Relaxed structures: SnSe2

A uniaxial stress strained SnSe2 along [1-100]. Positive strain is tensile. The atoms and the rest of the lattice relaxed, so that the only stress is the imposed one.

SnSe2 (P-3m1), -0.75% uniaxial strain along [1-100], relaxed in PBE+D3(BJ) (VASP):
{"group": "C2/m", "cell": {"a": 6.603, "b": 3.847, "c": 6.028, "beta": 90.11}, "sites": [["Se", "4i", 0.1667, 0.5, 0.2651], ["Sn", "2a", 0, 0, 0]]}

SnSe2 (P-3m1), -2.25% uniaxial strain along [1-100], relaxed in PBE+D3(BJ) (VASP):
{"group": "C2/m", "cell": {"a": 6.503, "b": 3.862, "c": 6.063, "beta": 90.4}, "sites": [["Se", "4i", 0.1669, 0.5, 0.2648], ["Sn", "2a", 0, 0, 0]]}

SnSe2 (P-3m1), -2.25% uniaxial strain along [1-100], other dimensions held, relaxed in PBE+D3(BJ) (VASP):
{"group": "C2/m", "cell": {"a": 6.503, "b": 3.841, "c": 6.008, "beta": 90.0}, "sites": [["Se", "4i", 0.1658, 0.5, 0.7327], ["Sn", "2a", 0, 0, 0]]}
